Relaxed structures: GaAlPSb

Shear strain was applied to GaAlPSb between [100] and [001]. The strain is the decrease of the right angle between them, in hundredths of a radian. Indices refer to the conventional cell of the ordered crystal (I212121). On the tetragonal axes of the simpler crystal in which Al and Ga aren't told apart, [001] is of the type <001> and [100] is of the type <110>. Only the atoms relaxed in the strained cells.

GaAlPSb (I212121), +1.8% shear strain between [100] and [001], relaxed in PBE (VASP):
{"group": "C2", "cell": {"a": 13.049, "b": 5.85, "c": 5.85, "beta": 115.6}, "sites": [["Al", "4c", 0.1412, 0.7485, 0.3923], ["Ga", "4c", 0.1361, 0.2489, 0.8872], ["P", "4c", 0.2499, 0.9999, 0.2487], ["Sb", "2a", 0, 0.5069, 0], ["Sb", "2b", 0, 0.9984, 0.5]]}

GaAlPSb (I212121), +3.6% shear strain between [100] and [001], relaxed in PBE (VASP):
{"group": "C2", "cell": {"a": 12.955, "b": 5.85, "c": 5.851, "beta": 114.77}, "sites": [["Al", "4c", 0.1412, 0.7471, 0.3933], ["Ga", "4c", 0.1362, 0.2479, 0.8882], ["P", "4c", 0.2498, 0.9999, 0.2486], ["Sb", "2a", 0, 0.5094, 0], ["Sb", "2b", 0, 0.001, 0.5]]}

GaAlPSb (I212121), +5.4% shear strain between [100] and [001], relaxed in PBE (VASP):
{"group": "C2", "cell": {"a": 12.862, "b": 5.85, "c": 5.852, "beta": 113.93}, "sites": [["Al", "4c", 0.1412, 0.7456, 0.3943], ["Ga", "4c", 0.1361, 0.2468, 0.8892], ["P", "4c", 0.2497, 0.9998, 0.2486], ["Sb", "2a", 0, 0.512, 0], ["Sb", "2b", 0, 0.0036, 0.5]]}
